Relaxed structures: In3Cu5O4

In In3Cu5O4, every In atom was replaced by Au or Tl. Each began in the structure of In3Cu5O4, and the atoms and the lattice relaxed within its symmetry.

Au3Cu5O4 (C2), held on the lattice of In3Cu5O4, relaxed in PBEsol (Quantum ESPRESSO):
{"group": "C2", "cell": {"a": 5.888, "b": 7.443, "c": 8.698, "beta": 96.47}, "sites": [["Au", "2a", 0, 0.1932, 0], ["Au", "4c", 0.2326, 0.9963, 0.2677], ["Cu", "2a", 0, 0.6925, 0], ["Cu", "2b", 0, 0.3185, 0.5], ["Cu", "2b", 0, 0.8165, 0.5], ["Cu", "4c", 0.2368, 0.4953, 0.2552], ["O", "4c", 0.2301, 0.2906, 0.374], ["O", "4c", 0.248, 0.7074, 0.1456]]}
